Crystal record: LaY4In5 (P4/mmm)

The starting structure is a calculated one from the Alexandria database (agm003640499).

We optimised the atoms and lattice with plane-wave r2SCAN in VASP, keeping the symmetry. We then ran the hybrid HSE06 (VASP) and WC (GPAW) on the result. For comparison we relaxed it with PBEsol (Quantum ESPRESSO).

Computing times, on virtual CPUs of a shared Intel Xeon server
Method | k-points | One run
r2SCAN (VASP) | 9×9×2 | not given
r2SCAN (GPAW) | 9×9×2 | 8.1 min on 8 CPUs
PBEsol (Quantum ESPRESSO) | 9×9×2 | not given
WC (GPAW) | 9×9×2 | 9.5 min on 2 CPUs
TASK (VASP) | 9×9×2 | not given
HSE06 (VASP) | 8×8×2 | not given
One run is the wall time to compute the 10-atom cell from scratch, at fixed geometry with those k-points, plus any analysis of its bands, orbitals and charges, which differs between methods. HSE06 (VASP) takes its exact exchange from every second k-point along each axis.

HSE06 tends to make a metal's bands too wide and its moments too large, so a GGA is often nearer to measurement. The density of states is a broadened average over interpolated bands, and can be 20% or more from the value at the Fermi level itself.

The crystal is tetragonal (P4/mmm). Its primitive cell in fractional coordinates:
a, b, c = 3.79, 3.79, 19.035 Å; α, β, γ = 90°, 90°, 90°
Y 0 0 0.2084
Y 0 0 0.7916
Y 0 0 0.4029
Y 0 0 0.5971
In 0.5 0.5 0.5
In 0.5 0.5 0.1121
In 0.5 0.5 0.8879
In 0.5 0.5 0.3057
In 0.5 0.5 0.6943
La 0 0 0

Property | Method and value
Formation energy (eV/atom) | r2SCAN gives −0.632, PBEsol gives −0.555
Volume per atom (Å³) | r2SCAN gives 27.34, PBEsol gives 26.20
Density of states at E_F (states/eV per atom) | r2SCAN gives 0.48, HSE06 gives 0.37, PBEsol gives 0.51, WC gives 0.56

It has no band gap in r2SCAN. It has none in HSE06 either. The machine-learned potential PET-MAD-S 1.6 has no result, as it relaxes the parent to another structure.